Relaxed structures: CaSc2Ni3

In CaSc2Ni3, every Ni atom was replaced by Pd or Au. Each began in the structure of CaSc2Ni3, and the atoms and the lattice relaxed within its symmetry.

CaSc2Ni3 (P4/mmm), relaxed in LDA (VASP):
{"group": "P4/mmm", "cell": {"a": 3.141, "c": 9.618}, "sites": [["Ca", "1a", 0, 0, 0], ["Ni", "1d", 0.5, 0.5, 0.5], ["Ni", "2h", 0.5, 0.5, 0.205], ["Sc", "2g", 0, 0, 0.3405]]}

CaSc2Ni3 (P4/mmm), relaxed in r2SCAN+rVV10 (our DFT code):
{"group": "P4/mmm", "cell": {"a": 3.195, "c": 9.811}, "sites": [["Ca", "1a", 0, 0, 0], ["Ni", "1d", 0.5, 0.5, 0.5], ["Ni", "2h", 0.5, 0.5, 0.2061], ["Sc", "2g", 0, 0, 0.3409]]}

CaSc2Ni3 (P4/mmm), relaxed in TM (VASP):
{"group": "P4/mmm", "cell": {"a": 3.197, "c": 9.822}, "sites": [["Ca", "1a", 0, 0, 0], ["Ni", "1d", 0.5, 0.5, 0.5], ["Ni", "2h", 0.5, 0.5, 0.2049], ["Sc", "2g", 0, 0, 0.3414]]}

CaSc2Pd3 (P4/mmm), relaxed in PBEsol (our DFT code):
{"group": "P4/mmm", "cell": {"a": 3.303, "c": 10.264}, "sites": [["Ca", "1a", 0, 0, 0], ["Pd", "1d", 0.5, 0.5, 0.5], ["Pd", "2h", 0.5, 0.5, 0.2004], ["Sc", "2g", 0, 0, 0.3402]]}

CaSc2Pd3 (P4/mmm), relaxed in LDA (VASP):
{"group": "P4/mmm", "cell": {"a": 3.268, "c": 10.129}, "sites": [["Ca", "1a", 0, 0, 0], ["Pd", "1d", 0.5, 0.5, 0.5], ["Pd", "2h", 0.5, 0.5, 0.1991], ["Sc", "2g", 0, 0, 0.3397]]}

CaSc2Pd3 (P4/mmm), relaxed in r2SCAN+rVV10 (our DFT code):
{"group": "P4/mmm", "cell": {"a": 3.317, "c": 10.309}, "sites": [["Ca", "1a", 0, 0, 0], ["Pd", "1d", 0.5, 0.5, 0.5], ["Pd", "2h", 0.5, 0.5, 0.1998], ["Sc", "2g", 0, 0, 0.3401]]}

CaSc2Pd3 (P4/mmm), relaxed in TM (VASP):
{"group": "P4/mmm", "cell": {"a": 3.32, "c": 10.341}, "sites": [["Ca", "1a", 0, 0, 0], ["Pd", "1d", 0.5, 0.5, 0.5], ["Pd", "2h", 0.5, 0.5, 0.1994], ["Sc", "2g", 0, 0, 0.341]]}

CaSc2Pd3 (P4/mmm), relaxed in HSE06 (our DFT code):
{"group": "P4/mmm", "cell": {"a": 3.347, "c": 10.423}, "sites": [["Ca", "1a", 0, 0, 0], ["Pd", "1d", 0.5, 0.5, 0.5], ["Pd", "2h", 0.5, 0.5, 0.2027], ["Sc", "2g", 0, 0, 0.3428]]}

CaSc2Au3 (P4/mmm), relaxed in PBEsol (our DFT code):
{"group": "P4/mmm", "cell": {"a": 3.406, "c": 10.421}, "sites": [["Au", "1d", 0.5, 0.5, 0.5], ["Au", "2h", 0.5, 0.5, 0.1978], ["Ca", "1a", 0, 0, 0], ["Sc", "2g", 0, 0, 0.3389]]}

CaSc2Au3 (P4/mmm), relaxed in LDA (VASP):
{"group": "P4/mmm", "cell": {"a": 3.371, "c": 10.318}, "sites": [["Au", "1d", 0.5, 0.5, 0.5], ["Au", "2h", 0.5, 0.5, 0.197], ["Ca", "1a", 0, 0, 0], ["Sc", "2g", 0, 0, 0.3388]]}

CaSc2Au3 (P4/mmm), relaxed in r2SCAN+rVV10 (our DFT code):
{"group": "P4/mmm", "cell": {"a": 3.42, "c": 10.438}, "sites": [["Au", "1d", 0.5, 0.5, 0.5], ["Au", "2h", 0.5, 0.5, 0.1973], ["Ca", "1a", 0, 0, 0], ["Sc", "2g", 0, 0, 0.3388]]}

CaSc2Au3 (P4/mmm), relaxed in TM (VASP):
{"group": "P4/mmm", "cell": {"a": 3.418, "c": 10.475}, "sites": [["Au", "1d", 0.5, 0.5, 0.5], ["Au", "2h", 0.5, 0.5, 0.1966], ["Ca", "1a", 0, 0, 0], ["Sc", "2g", 0, 0, 0.3392]]}

CaSc2Au3 (P4/mmm), relaxed in HSE06 (our DFT code):
{"group": "P4/mmm", "cell": {"a": 3.466, "c": 10.456}, "sites": [["Au", "1d", 0.5, 0.5, 0.5], ["Au", "2h", 0.5, 0.5, 0.2012], ["Ca", "1a", 0, 0, 0], ["Sc", "2g", 0, 0, 0.3411]]}

CaSc2Pd3 (P4/mmm), held on the lattice of CaSc2Ni3, relaxed in r2SCAN (our DFT code):
{"group": "P4/mmm", "cell": {"a": 3.208, "c": 9.851}, "sites": [["Ca", "1a", 0, 0, 0], ["Pd", "1d", 0.5, 0.5, 0.5], ["Pd", "2h", 0.5, 0.5, 0.1901], ["Sc", "2g", 0, 0, 0.3377]]}

CaSc2Pd3 (P4/mmm), held on the lattice of CaSc2Ni3, relaxed in PBEsol (our DFT code):
{"group": "P4/mmm", "cell": {"a": 3.182, "c": 9.759}, "sites": [["Ca", "1a", 0, 0, 0], ["Pd", "1d", 0.5, 0.5, 0.5], ["Pd", "2h", 0.5, 0.5, 0.1897], ["Sc", "2g", 0, 0, 0.3377]]}

CaSc2Pd3 (P4/mmm), held on the lattice of CaSc2Ni3, relaxed in LDA (VASP):
{"group": "P4/mmm", "cell": {"a": 3.141, "c": 9.618}, "sites": [["Ca", "1a", 0, 0, 0], ["Pd", "1d", 0.5, 0.5, 0.5], ["Pd", "2h", 0.5, 0.5, 0.188], ["Sc", "2g", 0, 0, 0.3372]]}

CaSc2Pd3 (P4/mmm), held on the lattice of CaSc2Ni3, relaxed in r2SCAN+rVV10 (our DFT code):
{"group": "P4/mmm", "cell": {"a": 3.195, "c": 9.811}, "sites": [["Ca", "1a", 0, 0, 0], ["Pd", "1d", 0.5, 0.5, 0.5], ["Pd", "2h", 0.5, 0.5, 0.1894], ["Sc", "2g", 0, 0, 0.3376]]}

CaSc2Pd3 (P4/mmm), held on the lattice of CaSc2Ni3, relaxed in TM (VASP):
{"group": "P4/mmm", "cell": {"a": 3.194, "c": 9.823}, "sites": [["Ca", "1a", 0, 0, 0], ["Pd", "1d", 0.5, 0.5, 0.5], ["Pd", "2h", 0.5, 0.5, 0.1885], ["Sc", "2g", 0, 0, 0.3379]]}

CaSc2Pd3 (P4/mmm), held on the lattice of CaSc2Ni3, relaxed in HSE06 (our DFT code):
{"group": "P4/mmm", "cell": {"a": 3.219, "c": 9.942}, "sites": [["Ca", "1a", 0, 0, 0], ["Pd", "1d", 0.5, 0.5, 0.5], ["Pd", "2h", 0.5, 0.5, 0.1913], ["Sc", "2g", 0, 0, 0.34]]}
